Crystal record: LuCoB4 (Pbam)

The starting structure is Materials Project mp-1210846.

VASP relaxed the atoms and the lattice in PBE, with PBE PAW potentials (B, Co, Lu_3), a 520 eV cutoff, Gaussian smearing of 0.1 eV and 5×3×8 k-points along the computed cell's own vectors. The spins are collinear and spin–orbit coupling is left out, so no moment has an orbital part. An atom's moment is the part within a sphere round it, so the atoms' moments needn't add up to the cell's.

Computing times, on virtual CPUs of a shared Intel Xeon server
Method | k-points | Work | Runs | Total CPU time
PBE (VASP) | 5×3×8 | 1 cell of 24 atoms, relaxed | 4 | 1.9 h
A total includes any relaxation, mostly from another method's geometry, and further runs for band edges, spin states, other properties or references, whose cells and meshes can differ.

The PBE formation energy is against the pure elements, each relaxed by the same method, and has no fitted corrections. In a test on known compounds, such values lay typically 0.05 eV per atom from measured enthalpies, and over 0.18 in one case of ten. It doesn't show whether the crystal is stable against other compounds.

The crystal is orthorhombic, Pbam (No. 55), with a = 5.836 Å, b = 11.301 Å, c = 3.318 Å. These and the sites are of the conventional cell, and the computed one has 24 atoms.

Element | Site | Position | Spin moment in PBE (μB)
B | 4g | 0.3880, 0.0468, 0 | 0.00
B | 4g | 0.3628, 0.4680, 0 | 0.00
B | 4g | 0.4778, 0.1920, 0 | 0.00
B | 4g | 0.2854, 0.3148, 0 | 0.00
Co | 4h | 0.1358, 0.4102, 1/2 | 0.00
Lu | 4h | 0.1288, 0.1498, 1/2 | 0.00

Net spin moment of the 24-atom cell: PBE gives 0.00 μB
Formation energy: PBE gives −0.633 eV/atom
Volume: PBE gives 9.12 Å³ per atom

In PBE the state given has no atom with a moment of 0.1 μB or more, and no gap or one of under 0.1 eV. Its spins started with sizes of 2.5 μB on Co. The crystal was first relaxed from a start with parallel spins, and two other patterns of signs were then tried at that geometry. Both ended with much the same moments as the first. An order that wasn't tried may lie lower. The relaxation kept the symmetry of the atoms and their starting spins. Any distortions of under 0.02 Å were then averaged out.